Relaxed structures: ZnRhF6

The Zn and Rh atoms of ZnRhF6 were arranged in different patterns on the sites that they share. All patterns used one cell of 24 atoms with 6 of these sites, and the atoms and the lattice relaxed.

ZnRhF6 (R-3), spin-polarized, relaxed in r2SCAN (VASP):
{"group": "R-3", "cell": {"a": 4.96, "c": 13.705}, "sites": [["F", "18f", 0.0117, 0.6523, 0.2487], ["Rh", "3b", 0, 0, 0.5], ["Zn", "3a", 0, 0, 0]]}

ZnRhF6 (R-3), spin-polarized, relaxed in PBEsol (VASP):
{"group": "R-3", "cell": {"a": 4.985, "c": 13.618}, "sites": [["F", "18f", 0.0116, 0.65, 0.2483], ["Rh", "3b", 0, 0, 0.5], ["Zn", "3a", 0, 0, 0]]}

ZnRhF6 (P3), spin-polarized, relaxed in r2SCAN (VASP):
{"group": "P3", "cell": {"a": 4.972, "c": 13.62}, "sites": [["F", "3d", 0.0174, 0.3203, 0.0829], ["F", "3d", 0.0236, 0.6949, 0.588], ["F", "3d", 0.3256, 0.3048, 0.2442], ["F", "3d", 0.33, 0.0103, 0.7488], ["F", "3d", 0.3376, 0.0008, 0.4157], ["F", "3d", 0.3606, 0.3521, 0.912], ["Rh", "1a", 0, 0, 0.1666], ["Rh", "1a", 0, 0, 0.6647], ["Rh", "1c", "2/3", "1/3", 0.8304], ["Zn", "1b", "1/3", "2/3", 0.4863], ["Zn", "1b", "1/3", "2/3", 0.9985], ["Zn", "1c", "2/3", "1/3", 0.344]]}

ZnRhF6 (P3), spin-polarized, relaxed in PBEsol (VASP):
{"group": "P3", "cell": {"a": 5.018, "c": 13.542}, "sites": [["F", "3d", 0.0002, 0.3381, 0.4156], ["F", "3d", 0.022, 0.3205, 0.0827], ["F", "3d", 0.0294, 0.7017, 0.589], ["F", "3d", 0.3259, 0.299, 0.2432], ["F", "3d", 0.332, 0.0163, 0.7491], ["F", "3d", 0.366, 0.3563, 0.9116], ["Rh", "1a", 0, 0, 0.1661], ["Rh", "1a", 0, 0, 0.6661], ["Rh", "1c", "2/3", "1/3", 0.83], ["Zn", "1b", "1/3", "2/3", 0.486], ["Zn", "1b", "1/3", "2/3", 0.9984], ["Zn", "1c", "2/3", "1/3", 0.3456]]}

ZnRhF6 (P-3), spin-polarized, relaxed in r2SCAN (VASP):
{"group": "P-3", "cell": {"a": 4.972, "c": 13.459}, "sites": [["F", "6g", 0.0007, 0.6875, 0.0854], ["F", "6g", 0.0035, 0.3648, 0.2543], ["F", "6g", 0.0136, 0.6764, 0.4185], ["Rh", "1b", 0, 0, 0.5], ["Rh", "2d", "1/3", "2/3", 0.3315], ["Zn", "1a", 0, 0, 0], ["Zn", "2d", "1/3", "2/3", 0.8528]]}

ZnRhF6 (P-3), spin-polarized, relaxed in PBEsol (VASP):
{"group": "P-3", "cell": {"a": 5.023, "c": 13.358}, "sites": [["F", "6g", 0.0012, 0.6891, 0.087], ["F", "6g", 0.0046, 0.3733, 0.2559], ["F", "6g", 0.0174, 0.6824, 0.4188], ["Rh", "1b", 0, 0, 0.5], ["Rh", "2d", "1/3", "2/3", 0.3334], ["Zn", "1a", 0, 0, 0], ["Zn", "2d", "1/3", "2/3", 0.8552]]}
